Ca2PdHgO4 (P4/mmm)

Ca2PdHgO4 was modelled from Ba2PdHgO4 (P4/mmm; itself made from HgBa2CuO4 by substitution) by replacing Ba by Ca.

Method
We optimised the atoms and lattice with plane-wave PBEsol in Quantum ESPRESSO, keeping the symmetry. For comparison we relaxed it with the machine-learned potential SevenNet-0.

Computing times, on virtual CPUs of a shared server
Method | k-points | One run
PBEsol (Quantum ESPRESSO) | 11×11×4 | 1.8 min on 6 CPUs
SevenNet-0 | n/a | under 1 s on 1 CPU
One run is the wall time to compute the 8-atom cell from scratch, at fixed geometry with those k-points, plus any analysis of its bands, orbitals and charges, which differs between methods.

A machine-learned potential finds that this structure, once disturbed, distorts and gains at least 172 meV per atom. The density of states is a broadened average over interpolated bands, and can be 20% or more from the value at the Fermi level itself. The orbitals' densities at the program's own Fermi level add up to more than the PBEsol density of states. Two such values in three are over 10% too low, and some by half.

Properties
Property | Method and value
Formation energy (eV/atom) | PBEsol gives −1.459, SevenNet-0 gives −1.436
Volume per atom (Å³) | PBEsol gives 16.82, SevenNet-0 gives 17.93
Density of states at E_F (states/eV per atom) | PBEsol gives 0.20

It has no band gap in PBEsol, and the states at the Fermi level are mainly Pd d and O p. Local-orbital LDA in the program SIESTA disagrees on the volume per atom, giving 15.41 Å³.

Stability
At 0 K, SevenNet-0 finds it unstable, with imaginary vibration at the zone centre (down to 145i cm⁻¹).

Structure
data_Ca2PdHgO4
_symmetry_space_group_name_H-M 'P4/mmm'
_symmetry_Int_Tables_number 123
_cell_length_a 3.845
_cell_length_b 3.845
_cell_length_c 9.102
_cell_angle_alpha 90
_cell_angle_beta 90
_cell_angle_gamma 90
loop_
_atom_site_label
_atom_site_fract_x
_atom_site_fract_y
_atom_site_fract_z
O1 0 0 0.2203
O2 0 0.5 0.5
Pd1 0 0 0.5
Ca1 0.5 0.5 0.3229
Hg1 0 0 0